Crystal record: Cs2Na2Mg4SbAs3 (I4mm)

This crystal was derived from CsNaMg2Sb2 (P4mm) by replacing 75% of the Sb by As in an ordered pattern.

We optimised the atoms and lattice with plane-wave r2SCAN in our DFT code, keeping the symmetry. We then ran the hybrid HSE06 (VASP) on the result. For comparison we relaxed it with PBEsol (our DFT code) and the machine-learned potential PET-MAD-S 1.6.

Computing times, on virtual CPUs of a shared AMD EPYC server
Method | k-points | One run
r2SCAN (our DFT code) | 4×4×4 | 62 s on 1 CPU
PBEsol (our DFT code) | 4×4×4 | 38 s on 1 CPU
r2SCAN+rVV10 (VASP) | 4×4×4 | not given
HSE06 (VASP) | 3×3×3 | not given
PET-MAD-S 1.6 | n/a | under 1 s on 1 CPU
One run is the wall time to compute the 12-atom cell from scratch, at fixed geometry with those k-points, plus any analysis of its bands, orbitals and charges, which differs between methods.

Spin-orbit coupling is left out of the properties listed below, though the crystal holds Sb.

The crystal is tetragonal, I4mm (No. 107), with a = 6.421 Å, c = 17.896 Å. Its sites are Na 4b (0, 1/2, 0.1805); Mg 8c (0.245, 0.245, 0.3134); As 2a (0, 0, 0.2259), 4b (0, 1/2, 0.3920); Sb 2a (0, 0, 0.7102); Cs 2a (0, 0, 0.0023), 2a (0, 0, 0.4945).

Property | Method and value
Band gap (eV) | r2SCAN gives 1.33, HSE06 gives 1.48, PBEsol gives 0.88
Formation energy (eV/atom) | r2SCAN gives −0.763, PBEsol gives −0.608, PET-MAD-S 1.6 gives −0.761
Volume per atom (Å³) | r2SCAN gives 30.74, PBEsol gives 29.77, PET-MAD-S 1.6 gives 30.29
Mean static permittivity | r2SCAN gives 12.1
Bulk modulus (GPa) | PBEsol gives 20, PET-MAD-S 1.6 gives 22
Harmonic-mean electron mass (m_e) | r2SCAN gives 0.177, PBEsol gives 0.132
Harmonic-mean hole mass (m_e) | r2SCAN gives 0.59, PBEsol gives 0.53
Mean electronic permittivity | r2SCAN gives 6.23

In r2SCAN the gap is indirect; the valence edge is mainly As p and Sb p.

At 0 K, r2SCAN finds no imaginary vibration at the zone centre. Its r2SCAN energy of mixing from CsNaMg2Sb2 and CsNaMg2As2 in the P4mm structure is −6 meV/atom.